Relaxed structures: MgCd2Zn5O8

One point defect at a time was put into MgCd2Zn5O8: O vacancy (site 3 of 8); Zn vacancy (site 3 of 5). The perfect cell has 32 atoms. Its lattice was held, and the atoms relaxed.

MgCd2Zn5O8 (Pm), relaxed in r2SCAN+D3(BJ)-ATM:
{"group": "Pm", "cell": {"a": 5.701, "b": 3.299, "c": 10.829, "beta": 90.01}, "sites": [["Cd", "1a", 0.5, 0, 0.7572], ["Cd", "1b", 0.0004, 0.5, 0.7549], ["Mg", "1a", 0.5019, 0, 0.2491], ["O", "1a", 0.1676, 0, 0.6657], ["O", "1a", 0.1676, 0, 0.1959], ["O", "1a", 0.4999, 0, 0.9609], ["O", "1a", 0.5007, 0, 0.43], ["O", "1b", 0.0003, 0.5, 0.9585], ["O", "1b", 0.6653, 0.5, 0.6665], ["O", "1b", 0.6654, 0.5, 0.1957], ["O", "1b", 0.9998, 0.5, 0.4318], ["Zn", "1a", 0.1646, 0, 0.015], ["Zn", "1a", 0.1682, 0, 0.4863], ["Zn", "1b", 0.665, 0.5, 0.4873], ["Zn", "1b", 0.6683, 0.5, 0.0149], ["Zn", "1b", 0.9985, 0.5, 0.2504]]}

A neutral O vacancy (site 3 of 8) in MgCd2Zn5O8 (Pm), 32-atom cell, relaxed in r2SCAN:
31
Lattice="5.717 3.3074 0.0003 -5.717 3.3074 -0.0003 0.0006 3.3074 10.8501" pbc="T T T"
Zn -0.952 1.627 0.123
Zn -3.825 3.307 0.131
Zn 1.924 3.307 0.147
Zn -0.952 4.988 0.123
O -0.952 1.647 2.134
O -3.807 3.307 2.134
O -0.952 4.968 2.134
O 1.918 3.307 2.182
Zn -0.013 3.307 2.67
Mg -2.856 4.944 2.684
Mg 2.861 4.978 2.684
Zn 0.013 6.615 2.723
O -0.014 3.307 4.715
O -2.865 4.96 4.698
O 2.852 4.962 4.698
O -0.001 6.615 4.726
Zn 1.897 3.307 5.035
Zn 4.759 4.95 5.355
Zn -0.958 4.972 5.355
Zn 1.898 6.615 5.366
O -0.979 4.919 7.309
O 4.738 5.004 7.309
O 1.966 6.615 7.318
Cd 0.272 3.307 8.073
Cd 2.73 4.734 8.11
Cd -2.987 5.188 8.11
Cd 0.002 6.615 8.247
O -0.001 3.307 10.368
O -2.859 4.957 10.417
O 2.858 4.965 10.418
O 0.004 6.615 10.451

A neutral O vacancy (site 3 of 8) in MgCd2Zn5O8 (Pm), 32-atom cell, relaxed in PBEsol:
31
Lattice="5.7057 3.303 0.0004 -5.7057 3.303 -0.0004 0.0007 3.303 10.8394" pbc="T T T"
Zn -0.948 1.625 0.117
Zn -3.817 3.303 0.126
Zn 1.92 3.303 0.137
Zn -0.948 4.981 0.117
O -0.946 1.646 2.127
O -3.803 3.303 2.125
O -0.946 4.961 2.127
O 1.91 3.303 2.163
Zn -0.008 3.303 2.671
Mg -2.853 4.94 2.684
Mg 2.853 4.969 2.685
Zn 0.013 6.606 2.717
O -0.016 3.303 4.714
O -2.862 4.955 4.705
O 2.844 4.954 4.706
O -0.002 6.606 4.721
Zn 1.891 3.303 5.074
Zn 4.75 4.942 5.354
Zn -0.955 4.967 5.354
Zn 1.892 6.606 5.367
O -0.977 4.909 7.307
O 4.729 5 7.307
O 1.965 6.606 7.318
Cd 0.274 3.303 8.067
Cd 2.724 4.725 8.103
Cd -2.981 5.184 8.102
Cd 0.001 6.606 8.236
O 0 3.303 10.346
O -2.852 4.952 10.394
O 2.853 4.957 10.394
O 0.003 6.606 10.43

A neutral O vacancy (site 3 of 8) in MgCd2Zn5O8 (Pm), 32-atom cell, relaxed in r2SCAN+D3(BJ)-ATM:
31
Lattice="5.7015 3.2987 0.0003 -5.7015 3.2987 -0.0003 0.0006 3.2987 10.8288" pbc="T T T"
Zn -0.951 1.622 0.122
Zn -3.814 3.299 0.131
Zn 1.92 3.299 0.145
Zn -0.951 4.976 0.122
O -0.951 1.643 2.13
O -3.795 3.299 2.13
O -0.951 4.955 2.13
O 1.914 3.299 2.173
Zn -0.011 3.299 2.666
Mg -2.849 4.932 2.682
Mg 2.852 4.964 2.682
Zn 0.013 6.597 2.716
O -0.013 3.299 4.706
O -2.858 4.948 4.691
O 2.844 4.948 4.691
O -0.001 6.597 4.716
Zn 1.892 3.299 5.051
Zn 4.747 4.937 5.343
Zn -0.955 4.959 5.343
Zn 1.893 6.597 5.355
O -0.976 4.905 7.294
O 4.726 4.991 7.294
O 1.96 6.597 7.303
Cd 0.273 3.299 8.054
Cd 2.722 4.719 8.09
Cd -2.98 5.177 8.09
Cd 0.002 6.597 8.236
O -0.001 3.299 10.344
O -2.851 4.945 10.39
O 2.85 4.952 10.39
O 0.003 6.597 10.433

A neutral Zn vacancy (site 3 of 5) in MgCd2Zn5O8 (Pm), 32-atom cell, spin-polarized, relaxed in r2SCAN:
31
Lattice="5.717 3.3074 0.0003 -5.717 3.3074 -0.0003 0.0006 3.3074 10.8501" pbc="T T T"
Zn -0.942 1.633 0.148
Zn -3.835 3.307 0.125
Zn -0.942 4.981 0.148
Zn 1.896 3.307 0.176
O -0.956 1.644 2.11
O -3.828 3.307 2.09
O -0.956 4.971 2.11
O 1.904 3.307 2.156
Zn 0.004 3.307 2.698
Mg -2.871 4.944 2.672
Mg 2.846 4.978 2.673
Zn 0.004 6.615 2.703
O -0.247 3.307 4.631
O -2.755 4.733 4.627
O 2.962 5.189 4.627
O -0.015 6.615 4.695
Zn 4.749 4.932 5.321
Zn -0.968 4.99 5.32
Zn 1.865 6.615 5.351
O -0.938 4.964 7.248
O -0.938 8.266 7.248
O -3.717 6.615 7.26
O 1.885 6.615 7.278
Cd 0.093 3.307 8.116
Cd -2.849 4.961 8.214
Cd 2.868 4.961 8.215
Cd -0.02 6.615 8.25
O -0.009 3.307 10.357
O -2.861 4.95 10.443
O 2.856 4.972 10.443
O -0.004 6.615 10.439

A neutral Zn vacancy (site 3 of 5) in MgCd2Zn5O8 (Pm), 32-atom cell, spin-polarized, relaxed in PBEsol (doubtful):
31
Lattice="5.7057 3.303 0.0004 -5.7057 3.303 -0.0004 0.0007 3.303 10.8394" pbc="T T T"
Zn -3.825 3.303 0.123
Zn -0.938 1.637 0.155
Zn 1.887 3.303 0.171
Zn -0.938 4.969 0.155
O -0.95 1.643 2.111
O -3.823 3.303 2.084
O 1.889 3.303 2.131
O -0.95 4.963 2.111
Zn 0.01 3.303 2.725
Mg -2.873 4.946 2.691
Mg 2.833 4.963 2.691
Zn 0.006 6.606 2.703
O -0.202 3.303 4.642
O -2.769 4.777 4.639
O 2.937 5.132 4.64
O -0.007 6.606 4.701
Zn 4.732 4.949 5.275
Zn -0.973 4.96 5.275
Zn 1.902 6.606 5.301
O -0.937 4.959 7.223
O 1.891 6.606 7.249
O -0.937 8.253 7.223
O -3.73 6.606 7.359
Cd 0.05 3.303 8.127
Cd -2.832 4.936 8.212
Cd 2.874 4.973 8.212
Cd -0.011 6.606 8.217
O -0.013 3.303 10.35
O -2.852 4.943 10.422
O 2.853 4.966 10.422
O -0.008 6.606 10.395

A neutral Zn vacancy (site 3 of 5) in MgCd2Zn5O8 (Pm), 32-atom cell, spin-polarized, relaxed in r2SCAN+D3(BJ)-ATM:
31
Lattice="5.7015 3.2987 0.0003 -5.7015 3.2987 -0.0003 0.0006 3.2987 10.8288" pbc="T T T"
Zn -0.94 1.628 0.148
Zn -3.825 3.299 0.128
Zn -0.94 4.97 0.148
Zn 1.892 3.299 0.176
O -0.956 1.64 2.107
O -3.818 3.299 2.088
O -0.956 4.957 2.107
O 1.9 3.299 2.151
Zn 0.005 3.299 2.697
Mg -2.865 4.932 2.673
Mg 2.837 4.964 2.673
Zn 0.002 6.597 2.7
O -0.235 3.299 4.628
O -2.753 4.726 4.624
O 2.948 5.17 4.624
O -0.018 6.597 4.687
Zn 4.735 4.922 5.311
Zn -0.966 4.974 5.31
Zn 1.857 6.597 5.343
O -0.933 4.947 7.236
O -3.697 6.597 7.205
O -0.933 8.247 7.236
O 1.876 6.597 7.267
Cd 0.111 3.299 8.094
Cd 2.858 4.943 8.195
Cd -2.844 4.953 8.195
Cd -0.024 6.597 8.241
O -0.008 3.299 10.331
O -2.854 4.939 10.417
O 2.847 4.957 10.417
O -0.005 6.597 10.423
